Relaxed structures: KMnBiCl6

In KMnBiCl6, the spins of the Mn atoms were started parallel, alternating in sign from one plane of Mn to the next, or absent. Indices refer to the conventional cell of the ordered crystal (P312). On the hexagonal axes of the simpler crystal in which Mn and Bi aren't told apart, (0001) is of the type {0001} and (10-10) is of the type {10-10}. The atoms, the lattice and the sizes of the moments relaxed in each state.

KMnBiCl6 (P312), spins ferromagnetic, relaxed in r2SCAN (VASP) (doubtful):
{"group": "P312", "cell": {"a": 6.848, "c": 6.721}, "sites": [["Bi", "1f", "2/3", "1/3", 0.5], ["Cl", "6l", 0.3133, 0.0251, 0.2787], ["K", "1c", "1/3", "2/3", 0], ["Mn", "1b", 0, 0, 0.5]]}

KMnBiCl6 (P312), spins ferromagnetic, relaxed in PBEsol (VASP):
{"group": "P312", "cell": {"a": 6.789, "c": 6.732}, "sites": [["Bi", "1f", "2/3", "1/3", 0.5], ["Cl", "6l", 0.3105, 0.0249, 0.281], ["K", "1c", "1/3", "2/3", 0], ["Mn", "1b", 0, 0, 0.5]]}

KMnBiCl6 (P312), spins ferromagnetic, relaxed in LDA (SIESTA) (doubtful: it relaxed to a cell whose proportions differ from the given one's by over 8%):
{"group": "P312", "cell": {"a": 6.78, "c": 6.105}, "sites": [["Bi", "1f", "2/3", "1/3", 0.5], ["Cl", "6l", 0.3058, 0.0292, 0.2579], ["K", "1c", "1/3", "2/3", 0], ["Mn", "1b", 0, 0, 0.5]]}

KMnBiCl6 (P312), spins alternating (0001) planes, relaxed in r2SCAN (VASP):
{"group": "P312", "cell": {"a": 6.848, "c": 6.724}, "sites": [["Bi", "1f", "2/3", "1/3", 0.5], ["Cl", "6l", 0.3133, 0.0251, 0.2787], ["K", "1c", "1/3", "2/3", 0], ["Mn", "1b", 0, 0, 0.5]]}

KMnBiCl6 (P312), spins alternating (0001) planes, relaxed in PBEsol (VASP):
{"group": "P312", "cell": {"a": 6.789, "c": 6.731}, "sites": [["Bi", "1f", "2/3", "1/3", 0.5], ["Cl", "6l", 0.3105, 0.0249, 0.281], ["K", "1c", "1/3", "2/3", 0], ["Mn", "1b", 0, 0, 0.5]]}

KMnBiCl6 (started in P312), spins alternating (10-10) planes, relaxed in r2SCAN (VASP):
{"group": "C2", "cell": {"a": 6.848, "b": 11.861, "c": 6.724, "beta": 90.03}, "sites": [["Bi", "2b", 0, 0.6667, 0.5], ["Cl", "4c", 0.1314, 0.49, 0.2787], ["Cl", "4c", 0.169, 0.1892, 0.2789], ["Cl", "4c", 0.1991, 0.8208, 0.2789], ["K", "2a", 0, 0, 0], ["Mn", "2b", 0, 0.3335, 0.5]]}

KMnBiCl6 (started in P312), spins alternating (10-10) planes, relaxed in PBEsol (VASP):
{"group": "C2", "cell": {"a": 6.788, "b": 11.762, "c": 6.729, "beta": 90.0}, "sites": [["Bi", "2b", 0, 0.6667, 0.5], ["Cl", "4c", 0.1303, 0.4886, 0.281], ["Cl", "4c", 0.1676, 0.1905, 0.281], ["Cl", "4c", 0.202, 0.8208, 0.2809], ["K", "2a", 0, 0.9999, 0], ["Mn", "2b", 0, 0.3335, 0.5]]}

KMnBiCl6 (started in P312), spins alternating (10-11) planes, relaxed in r2SCAN (VASP):
{"group": "C2", "cell": {"a": 6.849, "b": 11.855, "c": 6.725, "beta": 90.01}, "sites": [["Bi", "2b", 0, 0.6667, 0.5], ["Cl", "4c", 0.1316, 0.49, 0.2788], ["Cl", "4c", 0.1691, 0.1891, 0.2789], ["Cl", "4c", 0.1993, 0.8209, 0.2789], ["K", "2a", 0, 0, 0], ["Mn", "2b", 0, 0.3334, 0.5]]}

KMnBiCl6 (started in P312), spins alternating (10-11) planes, relaxed in PBEsol (VASP):
{"group": "C2", "cell": {"a": 6.788, "b": 11.763, "c": 6.731, "beta": 90.01}, "sites": [["Bi", "2b", 0, 0.6667, 0.5], ["Cl", "4c", 0.1303, 0.4886, 0.281], ["Cl", "4c", 0.1676, 0.1906, 0.281], ["Cl", "4c", 0.2019, 0.8209, 0.281], ["K", "2a", 0, 0, 0], ["Mn", "2b", 0, 0.3334, 0.5]]}

KMnBiCl6 (P312), no spin, relaxed in r2SCAN (VASP) (doubtful):
{"group": "P312", "cell": {"a": 6.691, "c": 6.651}, "sites": [["Bi", "1f", "2/3", "1/3", 0.5], ["Cl", "6l", 0.2933, 0.0139, 0.2905], ["K", "1c", "1/3", "2/3", 0], ["Mn", "1b", 0, 0, 0.5]]}

KMnBiCl6 (P312), no spin, relaxed in PBEsol (VASP):
{"group": "P312", "cell": {"a": 6.685, "c": 6.517}, "sites": [["Bi", "1f", "2/3", "1/3", 0.5], ["Cl", "6l", 0.2869, 0.014, 0.2928], ["K", "1c", "1/3", "2/3", 0], ["Mn", "1b", 0, 0, 0.5]]}
